Relaxed structures: AlB5N6

A uniaxial stress strained AlB5N6 along [11-20]. Positive strain is tensile. Indices refer to the conventional cell of the ordered crystal (R32). On the hexagonal axes of the simpler crystal in which B and Al aren't told apart, [11-20] is of the type <10-10>. The atoms and the rest of the lattice relaxed, so that the only stress is the imposed one.

AlB5N6 (R32), -1.6% uniaxial strain along [11-20], relaxed in PBE+D3(BJ) (VASP):
{"group": "C2", "cell": {"a": 7.851, "b": 4.455, "c": 7.091, "beta": 113.41}, "sites": [["Al", "2a", 0, 0.0094, 0], ["B", "2b", 0, 0.1627, 0.5], ["B", "4c", 0.1661, 0.6625, 0.4989], ["B", "4c", 0.167, 0.5037, 0.0001], ["N", "2a", 0, 0.6217, 0], ["N", "2b", 0, 0.8284, 0.5], ["N", "4c", 0.167, 0.3286, 0.4999], ["N", "4c", 0.1792, 0.1941, 0.9647]]}

AlB5N6 (R32), -0.8% uniaxial strain along [11-20], relaxed in PBE+D3(BJ) (VASP):
{"group": "C2", "cell": {"a": 7.863, "b": 4.491, "c": 6.942, "beta": 112.18}, "sites": [["Al", "2a", 0, 0.0041, 0], ["B", "2b", 0, 0.1645, 0.5], ["B", "4c", 0.1664, 0.5028, 0], ["B", "4c", 0.1665, 0.6642, 0.5], ["N", "2a", 0, 0.6203, 0], ["N", "2b", 0, 0.8309, 0.5], ["N", "4c", 0.1668, 0.3305, 0.4998], ["N", "4c", 0.1911, 0.1926, 0.0001]]}

AlB5N6 (R32), +0.8% uniaxial strain along [11-20], relaxed in PBE+D3(BJ) (VASP):
{"group": "C2", "cell": {"a": 7.82, "b": 4.563, "c": 6.936, "beta": 112.08}, "sites": [["Al", "2a", 0, 0.996, 0], ["B", "2b", 0, 0.1693, 0.5], ["B", "4c", 0.1666, 0.6689, 0.5], ["B", "4c", 0.1669, 0.4973, 0], ["N", "2a", 0, 0.616, 0], ["N", "2b", 0, 0.8363, 0.5], ["N", "4c", 0.1669, 0.3358, 0.5002], ["N", "4c", 0.1907, 0.1892, 0]]}

AlB5N6 (R32), +1.6% uniaxial strain along [11-20], relaxed in PBE+D3(BJ) (VASP):
{"group": "C2", "cell": {"a": 7.801, "b": 4.6, "c": 6.938, "beta": 112.11}, "sites": [["Al", "2a", 0, 0.9902, 0], ["B", "2b", 0, 0.1737, 0.5], ["B", "4c", 0.1666, 0.6732, 0.5001], ["B", "4c", 0.1672, 0.4927, 0], ["N", "2a", 0, 0.6119, 0], ["N", "2b", 0, 0.8407, 0.5], ["N", "4c", 0.167, 0.3402, 0.5005], ["N", "4c", 0.1905, 0.1856, 0.9998]]}

AlB5N6 (R32), +1.6% uniaxial strain along [11-20], other dimensions held, relaxed in PBE+D3(BJ) (VASP):
{"group": "C2", "cell": {"a": 7.841, "b": 4.6, "c": 6.939, "beta": 112.13}, "sites": [["Al", "2a", 0, 0.9933, 0], ["B", "2b", 0, 0.1714, 0.5], ["B", "4c", 0.1666, 0.671, 0.5001], ["B", "4c", 0.167, 0.4951, 0], ["N", "2a", 0, 0.6141, 0], ["N", "2b", 0, 0.8384, 0.5], ["N", "4c", 0.167, 0.3378, 0.5003], ["N", "4c", 0.1907, 0.1875, 0]]}
